Relaxed structures: TiAgCu4

In TiAgCu4, one Cu atom in 16 was replaced by Li, Zn or Au. All runs used one cell of 24 atoms, in which the atoms and the lattice relaxed.

TiAgCu4 (F-43m), relaxed in HSE06:
{"group": "F-43m", "cell": {"a": 6.866}, "sites": [["Ag", "4c", 0.25, 0.25, 0.25], ["Cu", "16e", 0.125, 0.125, 0.625], ["Ti", "4a", 0, 0, 0]]}

Li substituting for Cu in TiAgCu4 (F-43m), 1 in 16, relaxed in r2SCAN:
{"group": "R3m", "cell": {"a": 9.653, "c": 11.735}, "sites": [["Ag", "3a", 0, 0, 0.751], ["Ag", "9b", 0.1678, 0.3356, 0.0831], ["Cu", "9b", 0.0834, 0.1668, 0.5407], ["Cu", "9b", 0.1659, 0.0829, 0.2108], ["Cu", "9b", 0.1674, 0.3347, 0.7087], ["Cu", "18c", 0.0002, 0.2505, 0.875], ["Li", "3a", 0, 0, 0.3772], ["Ti", "3a", 0, 0, 0.0019], ["Ti", "9b", 0.172, 0.3441, 0.3301]]}

Li substituting for Cu in TiAgCu4 (F-43m), 1 in 16, relaxed in PBEsol:
{"group": "R3m", "cell": {"a": 9.601, "c": 11.671}, "sites": [["Ag", "3a", 0, 0, 0.7509], ["Ag", "9b", 0.1677, 0.3353, 0.0832], ["Cu", "9b", 0.0834, 0.1668, 0.5403], ["Cu", "9b", 0.1659, 0.083, 0.2111], ["Cu", "9b", 0.1674, 0.3347, 0.7087], ["Cu", "18c", 0.0002, 0.2505, 0.8749], ["Li", "3a", 0, 0, 0.3771], ["Ti", "3a", 0, 0, 0.002], ["Ti", "9b", 0.1719, 0.3437, 0.3302]]}

Li substituting for Cu in TiAgCu4 (F-43m), 1 in 16, relaxed in HSE06:
{"group": "R3m", "cell": {"a": 9.742, "c": 11.806}, "sites": [["Ag", "3a", 0, 0, 0.7498], ["Ag", "9b", 0.1671, 0.3342, 0.0837], ["Cu", "9b", 0.0836, 0.1672, 0.5397], ["Cu", "9b", 0.1661, 0.0831, 0.2119], ["Cu", "9b", 0.1676, 0.3352, 0.7086], ["Cu", "18c", 0.0002, 0.2502, 0.8748], ["Li", "3a", 0, 0, 0.378], ["Ti", "3a", 0, 0, 0.0009], ["Ti", "9b", 0.173, 0.346, 0.3301]]}

Zn substituting for Cu in TiAgCu4 (F-43m), 1 in 16, relaxed in r2SCAN:
{"group": "R3m", "cell": {"a": 9.652, "c": 11.81}, "sites": [["Ag", "3a", 0, 0, 0.7503], ["Ag", "9b", 0.0008, 0.5004, 0.7501], ["Cu", "9b", 0.0838, 0.1675, 0.542], ["Cu", "9b", 0.167, 0.334, 0.7084], ["Cu", "9b", 0.1671, 0.0836, 0.2081], ["Cu", "18c", 0.0002, 0.25, 0.8751], ["Ti", "3a", 0, 0, 0], ["Ti", "9b", 0.1705, 0.341, 0.3328], ["Zn", "3a", 0, 0, 0.3753]]}

Zn substituting for Cu in TiAgCu4 (F-43m), 1 in 16, relaxed in PBEsol:
{"group": "R3m", "cell": {"a": 9.601, "c": 11.749}, "sites": [["Ag", "3a", 0, 0, 0.7504], ["Ag", "9b", 0.0007, 0.5004, 0.7501], ["Cu", "9b", 0.0837, 0.1674, 0.542], ["Cu", "9b", 0.167, 0.334, 0.7084], ["Cu", "9b", 0.1671, 0.0835, 0.2081], ["Cu", "18c", 0.0002, 0.25, 0.8751], ["Ti", "3a", 0, 0, 0], ["Ti", "9b", 0.1705, 0.341, 0.3327], ["Zn", "3a", 0, 0, 0.3753]]}

Zn substituting for Cu in TiAgCu4 (F-43m), 1 in 16, relaxed in HSE06:
{"group": "R3m", "cell": {"a": 9.728, "c": 11.916}, "sites": [["Ag", "3a", 0, 0, 0.7498], ["Ag", "9b", 0.0007, 0.5003, 0.7502], ["Cu", "9b", 0.0838, 0.1677, 0.542], ["Cu", "9b", 0.1671, 0.0836, 0.2081], ["Cu", "9b", 0.1672, 0.3344, 0.7083], ["Cu", "18c", 0.0002, 0.2498, 0.875], ["Ti", "3a", 0, 0, 0.9998], ["Ti", "9b", 0.171, 0.342, 0.3329], ["Zn", "3a", 0, 0, 0.3754]]}

Au substituting for Cu in TiAgCu4 (F-43m), 1 in 16, relaxed in r2SCAN:
{"group": "R3m", "cell": {"a": 9.665, "c": 11.998}, "sites": [["Ag", "3a", 0, 0, 0.7525], ["Ag", "9b", 0.0063, 0.5031, 0.7502], ["Au", "3a", 0, 0, 0.3745], ["Cu", "9b", 0.0011, 0.5005, 0.3748], ["Cu", "9b", 0.0838, 0.1677, 0.5485], ["Cu", "9b", 0.1682, 0.0841, 0.2007], ["Cu", "18c", 0.0834, 0.4166, 0.5418], ["Ti", "3a", 0, 0, 0.9962], ["Ti", "9b", 0.1673, 0.3346, 0.3344]]}

Au substituting for Cu in TiAgCu4 (F-43m), 1 in 16, relaxed in PBEsol:
{"group": "R3m", "cell": {"a": 9.614, "c": 11.93}, "sites": [["Ag", "3a", 0, 0, 0.7524], ["Ag", "9b", 0.0058, 0.5029, 0.7501], ["Au", "3a", 0, 0, 0.3745], ["Cu", "9b", 0.0011, 0.5005, 0.3749], ["Cu", "9b", 0.0839, 0.1677, 0.5484], ["Cu", "9b", 0.1681, 0.084, 0.2008], ["Cu", "18c", 0.0834, 0.4167, 0.5418], ["Ti", "3a", 0, 0, 0.9965], ["Ti", "9b", 0.1672, 0.3343, 0.3343]]}

Au substituting for Cu in TiAgCu4 (F-43m), 1 in 16, relaxed in HSE06:
{"group": "R3m", "cell": {"a": 9.735, "c": 12.107}, "sites": [["Ag", "3a", 0, 0, 0.7525], ["Ag", "9b", 0.0054, 0.5027, 0.7498], ["Au", "3a", 0, 0, 0.374], ["Cu", "9b", 0.0016, 0.5008, 0.3748], ["Cu", "9b", 0.0837, 0.1674, 0.548], ["Cu", "9b", 0.168, 0.084, 0.2005], ["Cu", "18c", 0.0833, 0.4165, 0.542], ["Ti", "3a", 0, 0, 0.9959], ["Ti", "9b", 0.0013, 0.5006, 0.0022]]}
